Relaxed structures: Mg6S5Se

In Mg6S5Se, one Se atom in 4 was replaced by As or Sb. All runs used one cell of 48 atoms, in which the atoms and the lattice relaxed.

Mg6S5Se (P3m1), relaxed in LDA (VASP):
{"group": "P3m1", "cell": {"a": 4.001, "c": 19.475}, "sites": [["Mg", "1a", 0, 0, 0.3405], ["Mg", "1a", 0, 0, 0.6682], ["Mg", "1b", "1/3", "2/3", 0.5037], ["Mg", "1b", "1/3", "2/3", 0.9961], ["Mg", "1c", "2/3", "1/3", 0.1606], ["Mg", "1c", "2/3", "1/3", 0.8328], ["S", "1a", 0, 0, 0.5435], ["S", "1b", "1/3", "2/3", 0.3793], ["S", "1b", "1/3", "2/3", 0.8717], ["S", "1c", "2/3", "1/3", 0.0358], ["S", "1c", "2/3", "1/3", 0.708], ["Se", "1a", 0, 0, 0.2097]]}

As substituting for Se in Mg6S5Se (P3m1), 1 in 4, spin-polarized, relaxed in LDA (VASP):
{"group": "P3m1", "cell": {"a": 7.972, "c": 19.647}, "sites": [["As", "1a", 0, 0, 0.7844], ["Mg", "1a", 0, 0, 0.3325], ["Mg", "1a", 0, 0, 0.6548], ["Mg", "1b", "1/3", "2/3", 0.1684], ["Mg", "1b", "1/3", "2/3", 0.8399], ["Mg", "1c", "2/3", "1/3", 0.0068], ["Mg", "1c", "2/3", "1/3", 0.4964], ["Mg", "3d", 0.0003, 0.5001, 0.6593], ["Mg", "3d", 0.167, 0.3341, 0.0052], ["Mg", "3d", 0.1675, 0.335, 0.4953], ["Mg", "3d", 0.3308, 0.1654, 0.8427], ["Mg", "3d", 0.3326, 0.1663, 0.1681], ["Mg", "3d", 0.5003, 0.0005, 0.3316], ["S", "1a", 0, 0, 0.4561], ["S", "1b", "1/3", "2/3", 0.2918], ["S", "1b", "1/3", "2/3", 0.9637], ["S", "1c", "2/3", "1/3", 0.1297], ["S", "1c", "2/3", "1/3", 0.6201], ["S", "3d", 0.1669, 0.3338, 0.1284], ["S", "3d", 0.1684, 0.3367, 0.6183], ["S", "3d", 0.3326, 0.1663, 0.2916], ["S", "3d", 0.3346, 0.1673, 0.9661], ["S", "3d", 0.5005, 0.0011, 0.4551], ["Se", "3d", 0.5005, 0.001, 0.7901]]}

Sb substituting for Se in Mg6S5Se (P3m1), 1 in 4, spin-polarized, relaxed in LDA (VASP):
{"group": "P3m1", "cell": {"a": 7.992, "c": 19.719}, "sites": [["Mg", "1a", 0, 0, 0.3336], ["Mg", "1a", 0, 0, 0.6431], ["Mg", "1b", "1/3", "2/3", 0.1686], ["Mg", "1b", "1/3", "2/3", 0.8401], ["Mg", "1c", "2/3", "1/3", 0.0109], ["Mg", "1c", "2/3", "1/3", 0.496], ["Mg", "3d", 0.1674, 0.3349, 0.0059], ["Mg", "3d", 0.1691, 0.3383, 0.4935], ["Mg", "3d", 0.331, 0.1655, 0.1687], ["Mg", "3d", 0.3433, 0.1716, 0.8461], ["Mg", "3d", 0.5003, 0.0005, 0.6595], ["Mg", "3d", 0.5005, 0.001, 0.3307], ["S", "1a", 0, 0, 0.4572], ["S", "1b", "1/3", "2/3", 0.2917], ["S", "1b", "1/3", "2/3", 0.964], ["S", "1c", "2/3", "1/3", 0.1329], ["S", "1c", "2/3", "1/3", 0.6196], ["S", "3d", 0.1671, 0.3341, 0.1289], ["S", "3d", 0.1711, 0.3421, 0.6159], ["S", "3d", 0.3312, 0.1656, 0.2918], ["S", "3d", 0.3371, 0.1685, 0.9689], ["S", "3d", 0.5012, 0.0025, 0.4536], ["Sb", "1a", 0, 0, 0.7804], ["Se", "3d", 0.5003, 0.0007, 0.7904]]}
